Relaxed structures: AgInTe2

In AgInTe2, one Ag atom in 8 was replaced by Mn, Co or Bi. All runs used one cell of 32 atoms, in which the atoms and the lattice relaxed.

AgInTe2 (I-42d), relaxed in N12 (VASP):
{"group": "I-42d", "cell": {"a": 6.48, "c": 12.769}, "sites": [["Ag", "4a", 0, 0, 0], ["In", "4b", 0, 0, 0.5], ["Te", "8d", 0.2457, 0.25, 0.125]]}

AgInTe2 (I-42d), relaxed in r2SCAN+rVV10 (our DFT code):
{"group": "I-42d", "cell": {"a": 6.482, "c": 12.739}, "sites": [["Ag", "4a", 0, 0, 0], ["In", "4b", 0, 0, 0.5], ["Te", "8d", 0.246, 0.25, 0.125]]}

Mn substituting for Ag in AgInTe2 (I-42d), 1 in 8, spin-polarized, relaxed in r2SCAN (our DFT code):
{"group": "I-4", "cell": {"a": 9.217, "c": 25.805}, "sites": [["Ag", "2a", 0, 0, 0], ["Ag", "2c", 0, 0.5, 0.25], ["Ag", "2d", 0, 0.5, 0.75], ["Ag", "8g", 0.2478, 0.748, 0.1245], ["In", "4e", 0, 0, 0.2477], ["In", "4f", 0, 0.5, 0.5004], ["In", "8g", 0.2453, 0.7482, 0.3738], ["Mn", "2b", 0, 0, 0.5], ["Te", "8g", 0.0003, 0.2473, 0.0628], ["Te", "8g", 0.0009, 0.7615, 0.5624], ["Te", "8g", 0.0016, 0.2544, 0.8137], ["Te", "8g", 0.0044, 0.2505, 0.311]]}

Mn substituting for Ag in AgInTe2 (I-42d), 1 in 8, spin-polarized, relaxed in PBEsol (our DFT code):
{"group": "I-4", "cell": {"a": 9.089, "c": 25.563}, "sites": [["Ag", "2a", 0, 0, 0], ["Ag", "2c", 0, 0.5, 0.25], ["Ag", "2d", 0, 0.5, 0.75], ["Ag", "8g", 0.2476, 0.251, 0.376], ["In", "4e", 0, 0, 0.2476], ["In", "4f", 0, 0.5, 0.5008], ["In", "8g", 0.2455, 0.7496, 0.3742], ["Mn", "2b", 0, 0, 0.5], ["Te", "8g", 0.0022, 0.7547, 0.0625], ["Te", "8g", 0.004, 0.7654, 0.5615], ["Te", "8g", 0.005, 0.2573, 0.814], ["Te", "8g", 0.0072, 0.2529, 0.3112]]}

Mn substituting for Ag in AgInTe2 (I-42d), 1 in 8, spin-polarized, relaxed in N12 (VASP):
{"group": "I-4", "cell": {"a": 9.136, "c": 25.618}, "sites": [["Ag", "2a", 0, 0, 0], ["Ag", "2c", 0, 0.5, 0.25], ["Ag", "2d", 0, 0.5, 0.75], ["Ag", "8g", 0.2482, 0.2491, 0.376], ["In", "4e", 0, 0, 0.2477], ["In", "4f", 0, 0.5, 0.5003], ["In", "8g", 0.2454, 0.7501, 0.3746], ["Mn", "2b", 0, 0, 0.5], ["Te", "8g", 0.0011, 0.7527, 0.0627], ["Te", "8g", 0.0016, 0.7653, 0.5603], ["Te", "8g", 0.0024, 0.2552, 0.8141], ["Te", "8g", 0.005, 0.251, 0.3113]]}

Mn substituting for Ag in AgInTe2 (I-42d), 1 in 8, spin-polarized, relaxed in r2SCAN+rVV10 (our DFT code):
{"group": "I-4", "cell": {"a": 9.159, "c": 25.613}, "sites": [["Ag", "2a", 0, 0, 0], ["Ag", "2c", 0, 0.5, 0.25], ["Ag", "2d", 0, 0.5, 0.75], ["Ag", "8g", 0.2475, 0.7481, 0.1243], ["In", "4e", 0, 0, 0.2475], ["In", "4f", 0, 0.5, 0.5009], ["In", "8g", 0.2448, 0.7483, 0.3738], ["Mn", "2b", 0, 0, 0.5], ["Te", "8g", 0.0002, 0.2472, 0.0626], ["Te", "8g", 0.0016, 0.7623, 0.5626], ["Te", "8g", 0.0022, 0.2551, 0.8139], ["Te", "8g", 0.0054, 0.2508, 0.3109]]}

Mn substituting for Ag in AgInTe2 (I-42d), 1 in 8, spin-polarized, relaxed in HSE06 (our DFT code):
{"group": "I-4", "cell": {"a": 9.239, "c": 25.885}, "sites": [["Ag", "2a", 0, 0, 0], ["Ag", "2c", 0, 0.5, 0.25], ["Ag", "2d", 0, 0.5, 0.75], ["Ag", "8g", 0.2476, 0.2521, 0.3754], ["In", "4e", 0, 0, 0.2479], ["In", "4f", 0, 0.5, 0.0009], ["In", "8g", 0.2459, 0.7475, 0.3732], ["Mn", "2b", 0, 0, 0.5], ["Te", "8g", 0.001, 0.253, 0.8134], ["Te", "8g", 0.0012, 0.2426, 0.5628], ["Te", "8g", 0.0017, 0.2475, 0.0631], ["Te", "8g", 0.0029, 0.2494, 0.3109]]}

Co substituting for Ag in AgInTe2 (I-42d), 1 in 8, spin-polarized, relaxed in r2SCAN (our DFT code):
{"group": "I-4", "cell": {"a": 9.174, "c": 25.62}, "sites": [["Ag", "2a", 0, 0, 0], ["Ag", "2c", 0, 0.5, 0.25], ["Ag", "2d", 0, 0.5, 0.75], ["Ag", "8g", 0.245, 0.7531, 0.6231], ["Co", "2b", 0, 0, 0.5], ["In", "4e", 0, 0, 0.2467], ["In", "4f", 0, 0.5, 0.0002], ["In", "8g", 0.2446, 0.7537, 0.3757], ["Te", "8g", 0.001, 0.7517, 0.063], ["Te", "8g", 0.0016, 0.2558, 0.815], ["Te", "8g", 0.0017, 0.7682, 0.5576], ["Te", "8g", 0.004, 0.2493, 0.3112]]}

Co substituting for Ag in AgInTe2 (I-42d), 1 in 8, spin-polarized, relaxed in PBEsol (our DFT code):
{"group": "I-4", "cell": {"a": 9.052, "c": 25.395}, "sites": [["Ag", "2a", 0, 0, 0], ["Ag", "2c", 0, 0.5, 0.25], ["Ag", "2d", 0, 0.5, 0.75], ["Ag", "8g", 0.2443, 0.7538, 0.623], ["Co", "2b", 0, 0, 0.5], ["In", "4e", 0, 0, 0.2462], ["In", "4f", 0, 0.5, 0.5004], ["In", "8g", 0.2444, 0.7555, 0.3764], ["Te", "8g", 0.0037, 0.7539, 0.063], ["Te", "8g", 0.0043, 0.2592, 0.8154], ["Te", "8g", 0.0056, 0.7741, 0.5566], ["Te", "8g", 0.0062, 0.2514, 0.3112]]}

Co substituting for Ag in AgInTe2 (I-42d), 1 in 8, spin-polarized, relaxed in N12 (VASP):
{"group": "I-4", "cell": {"a": 9.102, "c": 25.464}, "sites": [["Ag", "2a", 0, 0, 0], ["Ag", "2c", 0, 0.5, 0.25], ["Ag", "2d", 0, 0.5, 0.75], ["Ag", "8g", 0.2444, 0.7534, 0.623], ["Co", "2b", 0, 0, 0.5], ["In", "4e", 0, 0, 0.2466], ["In", "4f", 0, 0.5, 0], ["In", "8g", 0.2446, 0.7553, 0.3763], ["Te", "8g", 0.0018, 0.7522, 0.063], ["Te", "8g", 0.0023, 0.2569, 0.8152], ["Te", "8g", 0.0033, 0.7722, 0.5564], ["Te", "8g", 0.0043, 0.2498, 0.3113]]}

Co substituting for Ag in AgInTe2 (I-42d), 1 in 8, spin-polarized, relaxed in r2SCAN+rVV10 (our DFT code):
{"group": "I-4", "cell": {"a": 9.115, "c": 25.451}, "sites": [["Ag", "2a", 0, 0, 0], ["Ag", "2c", 0, 0.5, 0.25], ["Ag", "2d", 0, 0.5, 0.75], ["Ag", "8g", 0.2448, 0.7532, 0.623], ["Co", "2b", 0, 0, 0.5], ["In", "4e", 0, 0, 0.2464], ["In", "4f", 0, 0.5, 0.5001], ["In", "8g", 0.2443, 0.7539, 0.3757], ["Te", "8g", 0.0014, 0.752, 0.063], ["Te", "8g", 0.0021, 0.7688, 0.5575], ["Te", "8g", 0.0022, 0.2566, 0.8151], ["Te", "8g", 0.0048, 0.2496, 0.3112]]}

Bi substituting for Ag in AgInTe2 (I-42d), 1 in 8, relaxed in r2SCAN (our DFT code):
{"group": "I-4", "cell": {"a": 9.344, "c": 25.964}, "sites": [["Ag", "2a", 0, 0, 0], ["Ag", "2c", 0, 0.5, 0.25], ["Ag", "2d", 0, 0.5, 0.75], ["Ag", "8g", 0.2396, 0.7496, 0.1273], ["Bi", "2b", 0, 0, 0.5], ["In", "4e", 0, 0, 0.2511], ["In", "4f", 0, 0.5, 0.0039], ["In", "8g", 0.2428, 0.2477, 0.1288], ["Te", "8g", 0.0003, 0.7555, 0.0629], ["Te", "8g", 0.0027, 0.253, 0.3121], ["Te", "8g", 0.0036, 0.732, 0.5684], ["Te", "8g", 0.0046, 0.2507, 0.8108]]}

Bi substituting for Ag in AgInTe2 (I-42d), 1 in 8, relaxed in PBEsol (our DFT code):
{"group": "I-4", "cell": {"a": 9.192, "c": 25.955}, "sites": [["Ag", "2a", 0, 0, 0], ["Ag", "2c", 0, 0.5, 0.25], ["Ag", "2d", 0, 0.5, 0.75], ["Ag", "8g", 0.239, 0.7494, 0.1273], ["Bi", "2b", 0, 0, 0.5], ["In", "4e", 0, 0, 0.2511], ["In", "4f", 0, 0.5, 0.0046], ["In", "8g", 0.2424, 0.2474, 0.1292], ["Te", "8g", 0.0027, 0.7597, 0.0631], ["Te", "8g", 0.0056, 0.2561, 0.312], ["Te", "8g", 0.0065, 0.7323, 0.5693], ["Te", "8g", 0.0081, 0.2538, 0.8106]]}

Bi substituting for Ag in AgInTe2 (I-42d), 1 in 8, relaxed in N12 (VASP):
{"group": "I-4", "cell": {"a": 9.268, "c": 25.954}, "sites": [["Ag", "2a", 0, 0, 0], ["Ag", "2c", 0, 0.5, 0.25], ["Ag", "2d", 0, 0.5, 0.75], ["Ag", "8g", 0.2398, 0.7497, 0.1277], ["Bi", "2b", 0, 0, 0.5], ["In", "4e", 0, 0, 0.2508], ["In", "4f", 0, 0.5, 0.0045], ["In", "8g", 0.2425, 0.2485, 0.1287], ["Te", "8g", 0.0016, 0.7569, 0.0632], ["Te", "8g", 0.0036, 0.2536, 0.3119], ["Te", "8g", 0.0045, 0.7327, 0.5682], ["Te", "8g", 0.0046, 0.2519, 0.8109]]}

Bi substituting for Ag in AgInTe2 (I-42d), 1 in 8, relaxed in r2SCAN+rVV10 (our DFT code):
{"group": "I-4", "cell": {"a": 9.279, "c": 25.795}, "sites": [["Ag", "2a", 0, 0, 0], ["Ag", "2c", 0, 0.5, 0.25], ["Ag", "2d", 0, 0.5, 0.75], ["Ag", "8g", 0.2384, 0.7492, 0.1271], ["Bi", "2b", 0, 0, 0.5], ["In", "4e", 0, 0, 0.2514], ["In", "4f", 0, 0.5, 0.0038], ["In", "8g", 0.2431, 0.2468, 0.129], ["Te", "8g", 0.0002, 0.2439, 0.0627], ["Te", "8g", 0.003, 0.2538, 0.3123], ["Te", "8g", 0.0045, 0.7315, 0.5689], ["Te", "8g", 0.0062, 0.2509, 0.8106]]}

Bi substituting for Ag in AgInTe2 (I-42d), 1 in 8, relaxed in HSE06 (our DFT code):
{"group": "I-4", "cell": {"a": 9.402, "c": 25.736}, "sites": [["Ag", "2a", 0, 0, 0], ["Ag", "2c", 0, 0.5, 0.25], ["Ag", "2d", 0, 0.5, 0.75], ["Ag", "8g", 0.2436, 0.7497, 0.1271], ["Bi", "2b", 0, 0, 0.5], ["In", "4e", 0, 0, 0.2506], ["In", "4f", 0, 0.5, 0.0044], ["In", "8g", 0.2435, 0.2485, 0.1281], ["Te", "8g", 0.0002, 0.7314, 0.5667], ["Te", "8g", 0.0003, 0.2463, 0.0634], ["Te", "8g", 0.0004, 0.2507, 0.3122], ["Te", "8g", 0.0014, 0.2498, 0.8114]]}
